Relaxed structures: Al2Cu

Biaxial strain was applied to Al2Cu in the (001) plane. Positive strain is tensile. The atoms and the rest of the lattice relaxed, so that the only stress is the imposed one.

Al2Cu (Fm-3m), -3% biaxial strain in the (001) plane, relaxed in PBEsol (VASP):
{"group": "I4/mmm", "cell": {"a": 3.93, "c": 5.886}, "sites": [["Al", "4d", 0, 0.5, 0.25], ["Cu", "2b", 0, 0, 0.5]]}

Al2Cu (Fm-3m), -1.5% biaxial strain in the (001) plane, relaxed in PBEsol (VASP):
{"group": "I4/mmm", "cell": {"a": 3.99, "c": 5.806}, "sites": [["Al", "4d", 0, 0.5, 0.25], ["Cu", "2b", 0, 0, 0.5]]}

Al2Cu (Fm-3m), +1.5% biaxial strain in the (001) plane, relaxed in PBEsol (VASP):
{"group": "I4/mmm", "cell": {"a": 4.112, "c": 5.661}, "sites": [["Al", "4d", 0, 0.5, 0.25], ["Cu", "2b", 0, 0, 0.5]]}

Al2Cu (Fm-3m), +3% biaxial strain in the (001) plane, relaxed in PBEsol (VASP):
{"group": "I4/mmm", "cell": {"a": 4.173, "c": 5.61}, "sites": [["Al", "4d", 0, 0.5, 0.25], ["Cu", "2b", 0, 0, 0.5]]}

Al2Cu (Fm-3m), +3% biaxial strain in the (001) plane, other dimensions held, relaxed in PBEsol (VASP):
{"group": "I4/mmm", "cell": {"a": 4.173, "c": 5.729}, "sites": [["Al", "4d", 0, 0.5, 0.25], ["Cu", "2b", 0, 0, 0.5]]}
